Relaxed structures: CoMn

In CoMn, every Mn atom was replaced by Ti or Fe. Each began in the structure of CoMn, and the atoms and the lattice relaxed within its symmetry.

CoMn (P4/mmm), spin-polarized, relaxed in r2SCAN:
{"group": "P4/mmm", "cell": {"a": 2.49, "c": 3.895}, "sites": [["Co", "1d", 0.5, 0.5, 0.5], ["Mn", "1a", 0, 0, 0]]}

CoMn (P4/mmm), spin-polarized, relaxed in r2SCAN+rVV10:
{"group": "P4/mmm", "cell": {"a": 2.481, "c": 3.855}, "sites": [["Co", "1d", 0.5, 0.5, 0.5], ["Mn", "1a", 0, 0, 0]]}

CoMn (P4/mmm), spin-polarized, relaxed in HSE06 (doubtful):
{"group": "P4/mmm", "cell": {"a": 2.575, "c": 4.171}, "sites": [["Co", "1d", 0.5, 0.5, 0.5], ["Mn", "1a", 0, 0, 0]]}

CoFe (P4/mmm), spin-polarized, relaxed in r2SCAN:
{"group": "P4/mmm", "cell": {"a": 2.489, "c": 3.607}, "sites": [["Co", "1d", 0.5, 0.5, 0.5], ["Fe", "1a", 0, 0, 0]]}

CoFe (P4/mmm), spin-polarized, relaxed in PBEsol:
{"group": "P4/mmm", "cell": {"a": 2.468, "c": 3.37}, "sites": [["Co", "1d", 0.5, 0.5, 0.5], ["Fe", "1a", 0, 0, 0]]}

CoFe (P4/mmm), spin-polarized, relaxed in r2SCAN+rVV10:
{"group": "P4/mmm", "cell": {"a": 2.48, "c": 3.586}, "sites": [["Co", "1d", 0.5, 0.5, 0.5], ["Fe", "1a", 0, 0, 0]]}

CoFe (P4/mmm), spin-polarized, relaxed in HSE06 (doubtful):
{"group": "P4/mmm", "cell": {"a": 2.651, "c": 3.728}, "sites": [["Co", "1d", 0.5, 0.5, 0.5], ["Fe", "1a", 0, 0, 0]]}

CoTi (P4/mmm), held on the lattice of CoMn, spin-polarized, relaxed in r2SCAN:
{"group": "P4/mmm", "cell": {"a": 2.539, "c": 3.792}, "sites": [["Co", "1d", 0.5, 0.5, 0.5], ["Ti", "1a", 0, 0, 0]]}

CoTi (P4/mmm), held on the lattice of CoMn, spin-polarized, relaxed in PBEsol:
{"group": "P4/mmm", "cell": {"a": 2.43, "c": 3.469}, "sites": [["Co", "1d", 0.5, 0.5, 0.5], ["Ti", "1a", 0, 0, 0]]}
